Relaxed structures: Hg4ZnTe5

Films of Hg4ZnTe5 with (100) faces were cut to different thicknesses. Each has the bulk's composition, and bare surfaces. Indices refer to the conventional cell of the ordered crystal (I-4m2). On the cubic axes of the simpler crystal in which Zn and Hg aren't told apart, (100) is of the type {110}. The in-plane lattice was held at the bulk's, and all atoms relaxed.

The (100) surface of Hg4ZnTe5 (I-4m2), 4.6 Å film, relaxed in PBE (VASP):
20
Lattice="4.6409 0 0 0 32.8035 0 0 0 15.3205" pbc="T T F"
Te 0 7.963 6.213
Te 0 21.024 6.237
Te 0 27.712 6.247
Te 0 1.233 6.28
Te 0 14.737 6.315
Zn 2.32 0.238 7.231
Hg 2.32 6.74 7.271
Hg 2.32 13.48 7.328
Hg 2.32 19.794 7.281
Hg 2.32 26.495 7.311
Hg 0 3.392 8.039
Hg 0 10.093 8.009
Hg 0 23.142 8.05
Hg 0 29.881 7.993
Zn 0 16.64 8.089
Te 2.32 17.635 9.041
Te 2.32 31.139 9.005
Te 2.32 4.623 9.084
Te 2.32 11.31 9.073
Te 2.32 24.364 9.108

The (100) surface of Hg4ZnTe5 (I-4m2), 7.0 Å film, relaxed in PBE (VASP):
30
Lattice="4.6409 0 0 0 32.8035 0 0 0 17.6409" pbc="T T F"
Te 0 1.398 6.317
Te 0 8.152 6.285
Te 0 21.282 6.288
Te 0 28 6.289
Te 0 14.962 6.443
Zn 2.32 0.257 7.02
Hg 2.32 6.736 6.986
Hg 2.32 19.866 6.993
Hg 2.32 26.583 6.993
Hg 2.32 13.508 7.065
Hg 0 2.798 8.82
Te 2.32 4.583 8.82
Hg 0 9.488 8.82
Te 2.32 11.286 8.82
Zn 0 16.184 8.82
Te 2.32 17.701 8.82
Hg 0 22.622 8.82
Te 2.32 24.424 8.82
Hg 0 29.336 8.82
Te 2.32 31.132 8.82
Zn 2.32 0.257 10.621
Hg 2.32 13.508 10.576
Hg 2.32 19.866 10.648
Hg 2.32 26.583 10.648
Hg 2.32 6.736 10.654
Te 0 14.962 11.198
Te 0 1.398 11.324
Te 0 8.152 11.356
Te 0 21.282 11.353
Te 0 28 11.352

The (100) surface of Hg4ZnTe5 (I-4m2), 9.3 Å film, relaxed in PBE (VASP):
40
Lattice="4.6409 0 0 0 32.8035 0 0 0 19.9614" pbc="T T F"
Te 0 8.048 6.157
Te 0 21.188 6.17
Te 0 1.305 6.343
Te 0 14.947 6.342
Te 0 27.933 6.291
Hg 2.32 6.744 7.113
Hg 2.32 13.573 7.132
Hg 2.32 19.861 7.08
Zn 2.32 0.272 7.21
Hg 2.32 26.592 7.192
Hg 0 9.79 8.354
Hg 0 22.895 8.402
Hg 0 3.081 8.551
Zn 0 16.328 8.597
Hg 0 29.548 8.593
Te 2.32 11.393 8.899
Te 2.32 17.749 8.913
Te 2.32 4.708 9.02
Te 2.32 24.477 9.019
Te 2.32 31.202 9.06
Te 0 8.075 10.943
Te 0 14.8 10.902
Te 0 21.11 10.941
Te 0 1.347 11.048
Te 0 27.795 11.062
Hg 2.32 13.146 11.369
Hg 2.32 19.483 11.41
Zn 2.32 32.73 11.365
Hg 2.32 6.494 11.559
Hg 2.32 26.192 11.607
Hg 0 10.19 12.769
Zn 0 16.674 12.752
Hg 0 23.146 12.849
Hg 0 29.975 12.83
Hg 0 3.46 12.881
Te 2.32 17.707 13.619
Te 2.32 31.348 13.619
Te 2.32 11.531 13.671
Te 2.32 4.786 13.792
Te 2.32 24.449 13.805
